Relaxed structures: Sc3Bi2Se

In Sc3Bi2Se, a fraction x of the Se atoms was replaced by S. Every composition used one cell of 12 atoms with 2 of these sites, and the atoms and the lattice relaxed.

Sc3Bi2Se (C2/m), relaxed in r2SCAN (our DFT code):
{"group": "C2/m", "cell": {"a": 7.156, "b": 12.42, "c": 4.091, "beta": 124.83}, "sites": [["Bi", "4h", 0, 0.1712, 0.5], ["Sc", "2a", 0, 0, 0], ["Sc", "4g", 0, 0.3472, 0], ["Se", "2d", 0, 0.5, 0.5]]}

Sc3Bi2Se (C2/m), relaxed in PBEsol (our DFT code):
{"group": "C2/m", "cell": {"a": 7.062, "b": 12.302, "c": 4.032, "beta": 124.79}, "sites": [["Bi", "4h", 0, 0.1726, 0.5], ["Sc", "2a", 0, 0, 0], ["Sc", "4g", 0, 0.3499, 0], ["Se", "2d", 0, 0.5, 0.5]]}

Sc3Bi2Se (C2/m), relaxed in BEEF-vdW (VASP):
{"group": "C2/m", "cell": {"a": 7.217, "b": 12.556, "c": 4.117, "beta": 124.75}, "sites": [["Bi", "4h", 0, 0.1724, 0.5], ["Sc", "2a", 0, 0, 0], ["Sc", "4g", 0, 0.3496, 0], ["Se", "2d", 0, 0.5, 0.5]]}

Sc3Bi2Se (C2/m), relaxed in HSE06 (our DFT code):
{"group": "C2/m", "cell": {"a": 7.134, "b": 12.369, "c": 4.08, "beta": 124.85}, "sites": [["Bi", "4h", 0, 0.1714, 0.5], ["Sc", "2a", 0, 0, 0], ["Sc", "4g", 0, 0.3476, 0], ["Se", "2d", 0, 0.5, 0.5]]}

Sc3Bi2Se (C2/m), relaxed in LDA (CP2K):
{"group": "C2/m", "cell": {"a": 6.988, "b": 12.155, "c": 3.995, "beta": 124.86}, "sites": [["Bi", "4h", 0, 0.1719, 0.5], ["Sc", "2a", 0, 0, 0], ["Sc", "4g", 0, 0.3489, 0], ["Se", "2d", 0, 0.5, 0.5]]}

Sc6Bi4SeS (C2/m), relaxed in PBEsol (our DFT code):
{"group": "C2/m", "cell": {"a": 7.019, "b": 12.268, "c": 7.008, "beta": 110.83}, "sites": [["Bi", "4g", 0, 0.1719, 0], ["Bi", "4h", 0, 0.323, 0.5], ["S", "2b", 0, 0.5, 0], ["Sc", "4i", 0.2393, 0.5, 0.7529], ["Sc", "8j", 0.2418, 0.3552, 0.2425], ["Se", "2c", 0, 0, 0.5]]}

Sc6Bi4SeS (C2/m), relaxed in BEEF-vdW (VASP):
{"group": "C2/m", "cell": {"a": 7.174, "b": 12.503, "c": 7.163, "beta": 110.88}, "sites": [["Bi", "4g", 0, 0.1767, 0], ["Bi", "4h", 0, 0.3283, 0.5], ["S", "2c", 0, 0, 0.5], ["Sc", "4i", 0.2383, 0, 0.2533], ["Sc", "8j", 0.2415, 0.1449, 0.7426], ["Se", "2b", 0, 0.5, 0]]}

Sc6Bi4SeS (C2/m), relaxed in HSE06 (our DFT code):
{"group": "C2/m", "cell": {"a": 7.098, "b": 12.31, "c": 7.09, "beta": 110.64}, "sites": [["Bi", "4g", 0, 0.1753, 0], ["Bi", "4h", 0, 0.3292, 0.5], ["S", "2c", 0, 0, 0.5], ["Sc", "4i", 0.2403, 0, 0.2524], ["Sc", "8j", 0.2424, 0.1473, 0.7433], ["Se", "2b", 0, 0.5, 0]]}

Sc6Bi4SeS (C2/m), relaxed in LDA (CP2K):
{"group": "C2/m", "cell": {"a": 6.945, "b": 12.108, "c": 6.936, "beta": 110.65}, "sites": [["Bi", "4g", 0, 0.1713, 0], ["Bi", "4h", 0, 0.3242, 0.5], ["S", "2b", 0, 0.5, 0], ["Sc", "4i", 0.2397, 0.5, 0.7532], ["Sc", "8j", 0.2421, 0.354, 0.2428], ["Se", "2c", 0, 0, 0.5]]}

Sc3Bi2S (C2/m), relaxed in r2SCAN (our DFT code):
{"group": "C2/m", "cell": {"a": 7.066, "b": 12.325, "c": 3.996, "beta": 124.41}, "sites": [["Bi", "4h", 0, 0.1744, 0.5], ["S", "2d", 0, 0.5, 0.5], ["Sc", "2a", 0, 0, 0], ["Sc", "4g", 0, 0.357, 0]]}

Sc3Bi2S (C2/m), relaxed in PBEsol (our DFT code):
{"group": "C2/m", "cell": {"a": 6.952, "b": 12.302, "c": 3.907, "beta": 124.19}, "sites": [["Bi", "4h", 0, 0.1765, 0.5], ["S", "2d", 0, 0.5, 0.5], ["Sc", "2a", 0, 0, 0], ["Sc", "4g", 0, 0.3608, 0]]}

Sc3Bi2S (C2/m), relaxed in BEEF-vdW (VASP):
{"group": "C2/m", "cell": {"a": 7.104, "b": 12.526, "c": 3.99, "beta": 124.15}, "sites": [["Bi", "4h", 0, 0.1763, 0.5], ["S", "2d", 0, 0.5, 0.5], ["Sc", "2a", 0, 0, 0], ["Sc", "4g", 0, 0.3613, 0]]}

Sc3Bi2S (C2/m), relaxed in LDA (CP2K):
{"group": "C2/m", "cell": {"a": 6.881, "b": 12.112, "c": 3.883, "beta": 124.31}, "sites": [["Bi", "4h", 0, 0.1755, 0.5], ["S", "2d", 0, 0.5, 0.5], ["Sc", "2a", 0, 0, 0], ["Sc", "4g", 0, 0.3595, 0]]}
